Relaxed structures: WMoS4

Biaxial strain was applied to WMoS4 in the (001) plane. Positive strain is tensile. Indices refer to the conventional cell of the ordered crystal (Pm). On the hexagonal axes of the simpler crystal in which Mo and W aren't told apart, (001) is of the type {0001}. The atoms and the rest of the lattice relaxed, so that the only stress is the imposed one.

WMoS4 (Pm), relaxed in rev-vdW-DF2 (CP2K):
{"group": "Pm", "cell": {"a": 5.514, "b": 3.184, "c": 6.438, "beta": 106.59}, "sites": [["Mo", "1b", 0.5004, 0.5, 0.998], ["S", "1a", 0.5821, 0, 0.7421], ["S", "1a", 0.7526, 0, 0.2537], ["S", "1b", 0.0797, 0.5, 0.7431], ["S", "1b", 0.2496, 0.5, 0.2528], ["W", "1a", 0.9982, 0, 0.998]]}

WMoS4 (Pm), +0.75% biaxial strain in the (001) plane, relaxed in PBE+D3(BJ) (VASP):
{"group": "Pm", "cell": {"a": 5.507, "b": 3.179, "c": 6.263, "beta": 107.04}, "sites": [["Mo", "1b", 0.5003, 0.5, 0.998], ["S", "1a", 0.5793, 0, 0.7376], ["S", "1a", 0.7529, 0, 0.2583], ["S", "1b", 0.0791, 0.5, 0.7376], ["S", "1b", 0.2527, 0.5, 0.2582], ["W", "1a", 0.9983, 0, 0.9981]]}

WMoS4 (Pm), +0.75% biaxial strain in the (001) plane, relaxed in rev-vdW-DF2 (CP2K):
{"group": "Pm", "cell": {"a": 5.555, "b": 3.207, "c": 6.416, "beta": 106.77}, "sites": [["Mo", "1b", 0.5005, 0.5, 0.998], ["S", "1a", 0.5823, 0, 0.7423], ["S", "1a", 0.7527, 0, 0.2536], ["S", "1b", 0.0796, 0.5, 0.7433], ["S", "1b", 0.2494, 0.5, 0.2526], ["W", "1a", 0.9981, 0, 0.998]]}

WMoS4 (Pm), +1.5% biaxial strain in the (001) plane, relaxed in PBE+D3(BJ) (VASP):
{"group": "Pm", "cell": {"a": 5.548, "b": 3.203, "c": 6.245, "beta": 107.22}, "sites": [["Mo", "1b", 0.5003, 0.5, 0.998], ["S", "1a", 0.5796, 0, 0.7379], ["S", "1a", 0.7529, 0, 0.258], ["S", "1b", 0.0791, 0.5, 0.7379], ["S", "1b", 0.2524, 0.5, 0.2579], ["W", "1a", 0.9983, 0, 0.9981]]}

WMoS4 (Pm), +1.5% biaxial strain in the (001) plane, relaxed in rev-vdW-DF2 (CP2K):
{"group": "Pm", "cell": {"a": 5.597, "b": 3.231, "c": 6.395, "beta": 106.96}, "sites": [["Mo", "1b", 0.5005, 0.5, 0.998], ["S", "1a", 0.5825, 0, 0.7424], ["S", "1a", 0.7528, 0, 0.2534], ["S", "1b", 0.0795, 0.5, 0.7435], ["S", "1b", 0.2492, 0.5, 0.2525], ["W", "1a", 0.998, 0, 0.998]]}

WMoS4 (Pm), +2.25% biaxial strain in the (001) plane, relaxed in PBE+D3(BJ) (VASP):
{"group": "Pm", "cell": {"a": 5.589, "b": 3.226, "c": 6.227, "beta": 107.41}, "sites": [["Mo", "1b", 0.5004, 0.5, 0.998], ["S", "1a", 0.5798, 0, 0.7382], ["S", "1a", 0.753, 0, 0.2577], ["S", "1b", 0.079, 0.5, 0.7383], ["S", "1b", 0.2522, 0.5, 0.2576], ["W", "1a", 0.9982, 0, 0.9981]]}

WMoS4 (Pm), +2.25% biaxial strain in the (001) plane, relaxed in rev-vdW-DF2 (CP2K):
{"group": "Pm", "cell": {"a": 5.638, "b": 3.255, "c": 6.373, "beta": 107.14}, "sites": [["Mo", "1b", 0.5006, 0.5, 0.998], ["S", "1a", 0.5827, 0, 0.7425], ["S", "1a", 0.7529, 0, 0.2533], ["S", "1b", 0.0795, 0.5, 0.7436], ["S", "1b", 0.249, 0.5, 0.2523], ["W", "1a", 0.998, 0, 0.998]]}

WMoS4 (Pm), +2.25% biaxial strain in the (001) plane, other dimensions held, relaxed in PBE+D3(BJ) (VASP):
{"group": "Pm", "cell": {"a": 5.589, "b": 3.226, "c": 6.293, "beta": 107.23}, "sites": [["Mo", "1b", 0.5004, 0.5, 0.998], ["S", "1a", 0.5807, 0, 0.7409], ["S", "1a", 0.7521, 0, 0.255], ["S", "1b", 0.0799, 0.5, 0.741], ["S", "1b", 0.2513, 0.5, 0.2549], ["W", "1a", 0.9982, 0, 0.9981]]}

WMoS4 (Pm), +2.25% biaxial strain in the (001) plane, other dimensions held, relaxed in rev-vdW-DF2 (CP2K):
{"group": "Pm", "cell": {"a": 5.638, "b": 3.255, "c": 6.451, "beta": 106.94}, "sites": [["Mo", "1b", 0.5006, 0.5, 0.998], ["S", "1a", 0.5837, 0, 0.7456], ["S", "1a", 0.7519, 0, 0.2502], ["S", "1b", 0.0804, 0.5, 0.7467], ["S", "1b", 0.248, 0.5, 0.2492], ["W", "1a", 0.998, 0, 0.998]]}
